Crystal record: BiGa2AlN4 (Pm)

This crystal was built from InGa2AlN4 (Pm; itself made from GaN by substitution) by replacing In by Bi.

How was it computed?
We optimised the atoms and lattice with plane-wave PBE in VASP, keeping the symmetry. We then ran the hybrid HSEsol (VASP) on the result. For comparison we relaxed it with the machine-learned potential PET-OMAD-S+D3(BJ).

Computing times, on virtual CPUs of a shared server
Method | k-points | One run
PBE (VASP) | 5×8×5 | 4.8 min on 1 CPU
revTPSS (VASP) | 5×8×5 | 2 min on 6 CPUs
HSEsol (VASP) | 3×5×3 | 5.1 min on 12 CPUs
PET-OMAD-S+D3(BJ) | n/a | under 1 s on 1 CPU
One run is the wall time to compute the 8-atom cell from scratch, at fixed geometry with those k-points, plus any analysis of its bands, orbitals and charges, which differs between methods.

Spin-orbit coupling is left out of the properties listed below, though the crystal holds Bi.

Where are the atoms?
The crystal is monoclinic (Pm). Its primitive cell in extended XYZ format, in Å:
8
Lattice="5.5938 0 -0.1761 0 3.2875 0 -0.1887 0 5.8399" pbc="T T T"
N 5.283 0 1.673
N 1.918 1.644 0.702
N 4.642 1.644 4.709
N 1.784 0 4.102
Al 0.018 1.644 0.886
Ga 2.6 1.644 4.804
Ga 5.429 0 3.74
Bi 2.744 0 1.951

Al has 4 N at 1.91 to 2.00 Å; Ga has 4 N at 1.94 to 2.07 Å; Bi has 4 N at 2.22 to 2.55 Å.

What does the calculation predict?
Property | Method and value
Band gap (eV) | PBE gives 0.00, HSEsol gives 0.47
Formation energy (eV/atom) | PBE gives −0.206, PET-OMAD-S+D3(BJ) gives −0.399
Volume per atom (Å³) | PBE gives 13.41, PET-OMAD-S+D3(BJ) gives 12.68
Bulk modulus (GPa) | PET-OMAD-S+D3(BJ) gives 153
Highest TO phonon at Γ (cm⁻¹) | PBE gives 665, PET-OMAD-S+D3(BJ) gives 697

It has no band gap in PBE.

What is known of its stability?
At 0 K, PBE finds no imaginary vibration at the zone centre.